Crystal record: TlCaLaMoO6 (F-43m)

TlCaLaMoO6 was derived from KMgLaWO6 (F-43m) by replacing W by Mo, then replacing K by Tl, then replacing Mg by Ca.

How was it computed?
The geometry is from PBE (GPAW, 800 eV cutoff) under symmetry constraints. Single-point runs followed with AM05 (VASP). Values from the machine-learned potential PET-OMat-S follow a separate relaxation.

Computing times, on virtual CPUs of a shared server
Method | k-points | One run
PBE (GPAW) | 7×7×7 | 2.7 min on 4 CPUs
AM05 (VASP) | 7×7×7 | not given
PET-OMat-S | n/a | under 1 s on 1 CPU
One run is the wall time to compute the 10-atom cell from scratch, at fixed geometry with those k-points, plus any analysis of its bands, orbitals and charges, which differs between methods.

A machine-learned potential finds that this structure, once disturbed, distorts and gains at least 117 meV per atom. Spin-orbit coupling is left out of the properties listed below, though the crystal holds Tl.

Where are the atoms?
The crystal is cubic (F-43m). Its primitive cell in extended XYZ format, in Å:
10
Lattice="0 4.1664 4.1664 4.1664 0 4.1664 4.1664 4.1664 0" pbc="T T T"
O 2.247 4.166 4.166
O 6.086 4.166 4.166
O 4.166 2.247 4.166
O 4.166 6.086 4.166
O 4.166 4.166 2.247
O 4.166 4.166 6.086
Ca 0 0 0
Tl 2.083 2.083 2.083
La 6.25 6.25 6.25
Mo 4.166 4.166 4.166

Ca has 6 O at 2.25 Å; Mo has 6 O at 1.92 Å.

What does the calculation predict?
Property | Method and value
Band gap (eV) | PBE gives 1.54, AM05 gives 1.57
Formation energy (eV/atom) | PBE gives −2.242
Volume per atom (Å³) | PBE gives 14.46, PET-OMat-S gives 14.51
Harmonic-mean electron mass (m_e) | AM05 gives 0.833
Harmonic-mean hole mass (m_e) | AM05 gives 1.07

In PBE the gap is indirect; the valence edge is mainly O p and Tl s; the conduction edge is mainly Mo d.

What is known of its stability?
At 0 K, PET-OMat-S finds it unstable, with imaginary vibration at the zone centre (down to 235i cm⁻¹).